Relaxed structures: FeAl

Biaxial strain was applied to FeAl in the (001) plane. Positive strain is tensile. Indices refer to the conventional cell of the ordered crystal (Imma). On the cubic axes of the simpler crystal in which Al and Fe aren't told apart, (001) is of the type {110}. The atoms and the rest of the lattice relaxed, so that the only stress is the imposed one.

FeAl (Imma), spin-polarized, relaxed in MS-PBEl (VASP) (doubtful: it relaxed to a cell whose proportions differ from the given one's by over 8%):
{"group": "Imma", "cell": {"a": 2.89, "b": 4.154, "c": 8.55}, "sites": [["Al", "4e", 0, 0.25, 0.3902], ["Fe", "4e", 0, 0.25, 0.8599]]}

FeAl (Imma), spin-polarized, relaxed in HSE06 (our DFT code) (doubtful: it relaxed to a cell whose proportions differ from the given one's by over 8%):
{"group": "Imma", "cell": {"a": 3.429, "b": 3.92, "c": 7.923}, "sites": [["Al", "4e", 0, 0.25, 0.6151], ["Fe", "4e", 0, 0.25, 0.1351]]}

FeAl (Imma), +1% biaxial strain in the (001) plane, spin-polarized, relaxed in r2SCAN (our DFT code):
{"group": "Imma", "cell": {"a": 3.165, "b": 4.052, "c": 8.048}, "sites": [["Al", "4e", 0, 0.25, 0.6141], ["Fe", "4e", 0, 0.25, 0.1378]]}

FeAl (Imma), +1% biaxial strain in the (001) plane, spin-polarized, relaxed in PBEsol (our DFT code):
{"group": "Imma", "cell": {"a": 3.026, "b": 4.023, "c": 8.121}, "sites": [["Al", "4e", 0, 0.25, 0.6125], ["Fe", "4e", 0, 0.25, 0.1377]]}

FeAl (Imma), +1% biaxial strain in the (001) plane, spin-polarized, relaxed in r2SCAN+rVV10 (our DFT code):
{"group": "Imma", "cell": {"a": 3.157, "b": 4.043, "c": 8.033}, "sites": [["Al", "4e", 0, 0.25, 0.3858], ["Fe", "4e", 0, 0.25, 0.8623]]}

FeAl (Imma), +1% biaxial strain in the (001) plane, spin-polarized, relaxed in MS-PBEl (VASP) (doubtful: it relaxed to a cell whose proportions differ from the given one's by over 8%):
{"group": "Imma", "cell": {"a": 2.918, "b": 4.196, "c": 8.517}, "sites": [["Al", "4e", 0, 0.25, 0.39], ["Fe", "4e", 0, 0.25, 0.86]]}

FeAl (Imma), +1% biaxial strain in the (001) plane, spin-polarized, relaxed in HSE06 (our DFT code) (doubtful: it relaxed to a cell whose proportions differ from the given one's by over 8%):
{"group": "Imma", "cell": {"a": 3.466, "b": 3.956, "c": 7.864}, "sites": [["Al", "4e", 0, 0.25, 0.6151], ["Fe", "4e", 0, 0.25, 0.1352]]}

FeAl (Imma), +2% biaxial strain in the (001) plane, spin-polarized, relaxed in r2SCAN (our DFT code):
{"group": "Imma", "cell": {"a": 3.197, "b": 4.092, "c": 8.001}, "sites": [["Al", "4e", 0, 0.25, 0.6142], ["Fe", "4e", 0, 0.25, 0.1377]]}

FeAl (Imma), +2% biaxial strain in the (001) plane, spin-polarized, relaxed in PBEsol (our DFT code):
{"group": "Imma", "cell": {"a": 3.056, "b": 4.063, "c": 8.078}, "sites": [["Al", "4e", 0, 0.25, 0.6125], ["Fe", "4e", 0, 0.25, 0.1377]]}

FeAl (Imma), +2% biaxial strain in the (001) plane, spin-polarized, relaxed in r2SCAN+rVV10 (our DFT code):
{"group": "Imma", "cell": {"a": 3.188, "b": 4.083, "c": 7.985}, "sites": [["Al", "4e", 0, 0.25, 0.6142], ["Fe", "4e", 0, 0.25, 0.1376]]}

FeAl (Imma), +2% biaxial strain in the (001) plane, spin-polarized, relaxed in MS-PBEl (VASP) (doubtful: it relaxed to a cell whose proportions differ from the given one's by over 8%):
{"group": "Imma", "cell": {"a": 2.947, "b": 4.238, "c": 8.483}, "sites": [["Al", "4e", 0, 0.25, 0.6102], ["Fe", "4e", 0, 0.25, 0.1399]]}

FeAl (Imma), +2% biaxial strain in the (001) plane, spin-polarized, relaxed in HSE06 (our DFT code) (doubtful: it relaxed to a cell whose proportions differ from the given one's by over 8%):
{"group": "Imma", "cell": {"a": 3.5, "b": 3.995, "c": 7.792}, "sites": [["Al", "4e", 0, 0.25, 0.3848], ["Fe", "4e", 0, 0.25, 0.8647]]}

FeAl (Imma), +3% biaxial strain in the (001) plane, spin-polarized, relaxed in r2SCAN (our DFT code):
{"group": "Imma", "cell": {"a": 3.228, "b": 4.132, "c": 7.951}, "sites": [["Al", "4e", 0, 0.25, 0.6143], ["Fe", "4e", 0, 0.25, 0.1376]]}

FeAl (Imma), +3% biaxial strain in the (001) plane, spin-polarized, relaxed in PBEsol (our DFT code):
{"group": "Imma", "cell": {"a": 3.086, "b": 4.103, "c": 8.035}, "sites": [["Al", "4e", 0, 0.25, 0.6126], ["Fe", "4e", 0, 0.25, 0.1378]]}

FeAl (Imma), +3% biaxial strain in the (001) plane, spin-polarized, relaxed in r2SCAN+rVV10 (our DFT code):
{"group": "Imma", "cell": {"a": 3.219, "b": 4.123, "c": 7.936}, "sites": [["Al", "4e", 0, 0.25, 0.6143], ["Fe", "4e", 0, 0.25, 0.1375]]}

FeAl (Imma), +3% biaxial strain in the (001) plane, spin-polarized, relaxed in MS-PBEl (VASP) (doubtful: it relaxed to a cell whose proportions differ from the given one's by over 8%):
{"group": "Imma", "cell": {"a": 2.976, "b": 4.279, "c": 8.449}, "sites": [["Al", "4e", 0, 0.25, 0.3896], ["Fe", "4e", 0, 0.25, 0.8602]]}

FeAl (Imma), +3% biaxial strain in the (001) plane, spin-polarized, relaxed in HSE06 (our DFT code) (doubtful: it relaxed to a cell whose proportions differ from the given one's by over 8%):
{"group": "Imma", "cell": {"a": 3.534, "b": 4.034, "c": 7.725}, "sites": [["Al", "4e", 0, 0.25, 0.6152], ["Fe", "4e", 0, 0.25, 0.1353]]}

FeAl (Imma), +3% biaxial strain in the (001) plane, other dimensions held, spin-polarized, relaxed in r2SCAN (our DFT code):
{"group": "Imma", "cell": {"a": 3.228, "b": 4.132, "c": 8.095}, "sites": [["Al", "4e", 0, 0.25, 0.6141], ["Fe", "4e", 0, 0.25, 0.1386]]}

FeAl (Imma), +3% biaxial strain in the (001) plane, other dimensions held, spin-polarized, relaxed in PBEsol (our DFT code):
{"group": "Imma", "cell": {"a": 3.086, "b": 4.103, "c": 8.165}, "sites": [["Al", "4e", 0, 0.25, 0.6122], ["Fe", "4e", 0, 0.25, 0.1386]]}

FeAl (Imma), +3% biaxial strain in the (001) plane, other dimensions held, spin-polarized, relaxed in r2SCAN+rVV10 (our DFT code):
{"group": "Imma", "cell": {"a": 3.219, "b": 4.123, "c": 8.078}, "sites": [["Al", "4e", 0, 0.25, 0.6141], ["Fe", "4e", 0, 0.25, 0.1385]]}

FeAl (Imma), +3% biaxial strain in the (001) plane, other dimensions held, spin-polarized, relaxed in MS-PBEl (VASP) (doubtful: it relaxed to a cell whose proportions differ from the given one's by over 8%):
{"group": "Imma", "cell": {"a": 2.976, "b": 4.279, "c": 8.551}, "sites": [["Al", "4e", 0, 0.25, 0.3899], ["Fe", "4e", 0, 0.25, 0.8597]]}

FeAl (Imma), +3% biaxial strain in the (001) plane, other dimensions held, spin-polarized, relaxed in HSE06 (our DFT code) (doubtful: it relaxed to a cell whose proportions differ from the given one's by over 8%):
{"group": "Imma", "cell": {"a": 3.534, "b": 4.034, "c": 7.923}, "sites": [["Al", "4e", 0, 0.25, 0.6145], ["Fe", "4e", 0, 0.25, 0.1364]]}
